Computed properties of Ge5C7 (Cm)

This crystal was derived from Ge5Si7 (Cm; itself made from Si by substitution) by replacing Si by C.

How was it computed?
We optimised the atoms and lattice with plane-wave PBEsol, keeping the symmetry. For comparison we relaxed it with the machine-learned potential PET-MAD-S 1.6.

Computing times, on virtual CPUs of a shared Intel Xeon (Granite Rapids) server
Method | k-points | One run
PBEsol | 10×6×10 | 3.3 min on 2 CPUs
r2SCAN | 10×6×10 | 5.6 min on 1 CPU
PET-MAD-S 1.6 | n/a | under 1 s on 1 CPU
One run is the wall time to compute the 12-atom cell from scratch, at fixed geometry with those k-points, plus any analysis of its bands, orbitals and charges, which differs between methods.

An atom moved by 1.8 Å as the cell relaxed, so its bonds may not be those that it was built with. The cell's proportions changed by 31% as it relaxed. A machine-learned potential finds that this structure, once disturbed, distorts and gains at least 8 meV per atom. The density of states is a broadened average over interpolated bands, and can be 20% or more from the value at the Fermi level itself. The formation energy's elemental references include diamond-cubic C.

Where are the atoms?
data_Ge5C7
_symmetry_space_group_name_H-M 'Cm'
_symmetry_Int_Tables_number 8
_cell_length_a 18.771
_cell_length_b 2.855
_cell_length_c 5.073
_cell_angle_alpha 90
_cell_angle_beta 100.87
_cell_angle_gamma 90
loop_
_atom_site_label
_atom_site_fract_x
_atom_site_fract_y
_atom_site_fract_z
C1 0.0981 0 0.1671
C2 0.1144 0 0.4818
C3 0.5575 0 0.033
C4 0.7096 0 0.1012
C5 0.1762 0 0.1131
C6 0.4751 0 0.0244
C7 0.8926 0 0.4638
Ge1 0.5714 0 0.6468
Ge2 0.2234 0 0.585
Ge3 0.8168 0 0.1368
Ge4 0.454 0 0.391
Ge5 0.9111 0 0.8558

What does the calculation predict?
Method | Formation energy (eV/atom) | Volume per atom (Å³) | Bulk modulus (GPa) | Density of states within 0.4 eV of E_F (states/eV per atom)
PBEsol | 0.801 | 11.13 | n/a | 0.11
PET-MAD-S 1.6 | 0.896 | 11.32 | 148 | n/a

It has no band gap in PBEsol, and the states at the Fermi level are mainly C p and Ge p.

What is known of its stability?
At 0 K, PET-MAD-S 1.6 finds it unstable, with imaginary vibration in a supercell of 48 atoms (down to 156i cm⁻¹). In PBEsol it is unstable against its elements.